Relaxed structures: ZnCr2S4

In ZnCr2S4, one S atom in 16 was replaced by P, As or Sb. All runs used one cell of 28 atoms, in which the atoms and the lattice relaxed.

ZnCr2S4 (I41/amd), spin-polarized, relaxed in PBE:
{"group": "I4_1/amd", "origin": 2, "cell": {"a": 7.097, "c": 10.031}, "sites": [["Cr", "8c", 0, 0, 0], ["S", "16h", 0, 0.0211, 0.7605], ["Zn", "4b", 0, 0.25, 0.375]]}

P substituting for S in ZnCr2S4 (I41/amd), 1 in 16, spin-polarized, relaxed in PBE:
28
Lattice="-5.0113 -3.5435 -3.5435 5.0234 -3.5814 -3.5227 0.0416 -7.0977 7.0389" pbc="T T T"
S 1.343 -7.09 -5.154
S 3.647 -5.462 -3.525
Cr 1.244 -5.334 -3.512
S -1.154 -5.182 -3.498
S 1.409 -7.137 -1.942
S 1.126 -3.57 -1.886
Cr -1.297 -3.558 -1.695
Cr -3.692 -5.306 -0.07
S -1.312 -9.06 -0.024
Zn 0.037 -7.121 -0.019
S 3.89 -5.502 0.001
P -1.332 -5.236 0.033
Zn 2.549 -3.592 -0.012
S -3.825 -7.089 1.569
Cr 3.805 -7.121 1.741
Cr -1.209 -3.55 1.685
Cr -1.219 -10.657 1.764
S 1.184 -10.661 1.9
S 1.412 -7.133 1.902
S 1.181 -3.555 1.884
Zn 5.048 -10.64 3.501
S -1.113 -9.027 3.514
Cr 1.277 -8.892 3.529
S 3.685 -8.741 3.529
Zn -2.47 -7.087 3.493
Cr 1.296 -5.334 3.501
S -1.108 -5.168 3.491
S 1.393 -7.104 5.133

As substituting for S in ZnCr2S4 (I41/amd), 1 in 16, spin-polarized, relaxed in PBE:
28
Lattice="-5.0265 -3.5543 -3.5543 5.0374 -3.5969 -3.5271 0.0494 -7.1185 7.0486" pbc="T T T"
S 1.342 -7.105 -5.168
S 3.652 -5.472 -3.534
Cr 1.242 -5.345 -3.521
S -1.16 -5.191 -3.503
S 1.431 -7.167 -1.965
S 1.121 -3.578 -1.89
Cr -1.313 -3.52 -1.731
Cr -3.745 -5.318 -0.088
S -1.316 -9.109 -0.026
Zn 0.123 -7.254 -0.028
S 3.88 -5.511 0.024
As -1.3 -5.308 0.038
Zn 2.545 -3.587 -0.013
S -3.839 -7.11 1.563
Cr -1.204 -3.521 1.709
Cr -1.219 -10.695 1.763
Cr 3.82 -7.155 1.752
S 1.19 -10.691 1.9
S 1.433 -7.165 1.917
S 1.18 -3.561 1.892
Zn 5.067 -10.671 3.506
S -1.107 -9.042 3.499
Cr 1.289 -8.921 3.536
S 3.7 -8.774 3.541
Zn -2.476 -7.099 3.491
Cr 1.301 -5.349 3.509
S -1.105 -5.176 3.497
S 1.404 -7.126 5.14

Sb substituting for S in ZnCr2S4 (I41/amd), 1 in 16, spin-polarized, relaxed in PBE:
28
Lattice="-5.0391 -3.5632 -3.5632 5.0655 -3.6184 -3.5453 0.0516 -7.1719 7.0989" pbc="T T T"
S 1.361 -7.143 -5.187
Cr 1.203 -8.956 -3.622
S 3.679 -5.504 -3.548
Cr 1.261 -5.369 -3.541
S -1.153 -5.198 -3.527
S 1.47 -7.217 -1.988
S 1.131 -3.584 -1.912
Cr -1.308 -3.475 -1.801
Cr 3.855 -7.082 -1.747
Zn 2.582 -10.752 -0.025
S -1.312 -9.196 -0.003
Zn 0.257 -7.472 -0.017
Sb -1.235 -5.406 0.027
Zn 2.524 -3.563 -0.007
S 3.84 -5.518 0.087
S -3.864 -7.145 1.586
Cr -1.212 -10.764 1.784
Cr 3.839 -7.214 1.786
S 1.207 -10.761 1.927
S 1.172 -3.579 1.921
S 1.465 -7.231 1.961
Zn 5.096 -10.748 3.541
S -1.097 -9.065 3.489
Cr 1.304 -5.386 3.543
S -1.108 -5.196 3.534
Cr 1.31 -8.98 3.568
S 3.726 -8.843 3.573
S 1.413 -7.173 5.175
